LiCa3VO6 (R-3c)

The starting structure is that of LiCa3RuO6 (R-3c), with Ru replaced by V.

Method
VASP relaxed the atoms and the lattice in PBE+U, with PBE PAW potentials (Li_sv, O, Ca_pv, V_pv), a 520 eV cutoff, Gaussian smearing of 0.05 eV, U = 3.25 eV on V d and 4×4×4 k-points along the computed cell's own vectors. r2SCAN was run once at that geometry, with no U, from the same starting spins. The spins are collinear and spin–orbit coupling is left out, so no moment has an orbital part. An atom's moment is the part within a sphere round it, so the atoms' moments needn't add up to the cell's.

Computing times, on virtual CPUs of a shared Intel Xeon server
Method | k-points | Work | Runs | Total CPU time
PBE+U (VASP) | 4×4×4 | 1 cell of 22 atoms, relaxed | 3 | 33 min
r2SCAN (VASP) | 4×4×4 | 1 cell of 22 atoms, fixed geometry | 1 | 30 min
A total includes any relaxation, mostly from another method's geometry, and further runs for band edges, spin states, other properties or references, whose cells and meshes can differ.

The PBE+U formation energy is against the pure elements, each relaxed by the same method but with no U on V. It includes the fitted corrections of Wang et al. (2021) that the Materials Project uses: −0.687 eV for each O and −1.700 eV for each V. In a test on known compounds, such values lay typically 0.05 eV per atom from measured enthalpies, and over 0.18 in one case of ten. It doesn't show whether the crystal is stable against other compounds.

Results
Property | Method and value
Net spin moment of the 22-atom cell | PBE+U gives 0.00 μB, r2SCAN gives 0.00 μB
Formation energy | PBE+U gives −2.966 eV/atom
Volume | PBE+U gives 11.87 Å³ per atom

In PBE+U the state given has no atom with a moment of 0.1 μB or more, and a gap at the computed k-points. Its spins started with sizes of 3 μB on V. The crystal was first relaxed from a start with parallel spins, and one other pattern of signs was then tried at that geometry. That ended with much the same moments as the first. An order that wasn't tried may lie lower. The relaxation kept the symmetry of the atoms and their starting spins. Any distortions of under 0.02 Å were then averaged out.

Structure
The crystal is trigonal, R-3c (No. 167, hexagonal axes), with a = 9.208 Å, c = 10.670 Å. These and the sites are of the conventional cell, and the computed one has 22 atoms.

Element | Site | Position | Spin moment in PBE+U (μB) | Spin moment in r2SCAN (μB)
Li | 6a | 0, 0, 1/4 | 0.00 | 0.00
O | 36f | 0.1803, 0.1536, 0.1041 | 0.00 | 0.00
Ca | 18e | 0, 0.6443, 1/4 | 0.00 | 0.00
V | 6b | 0, 0, 0 | 0.00 | 0.00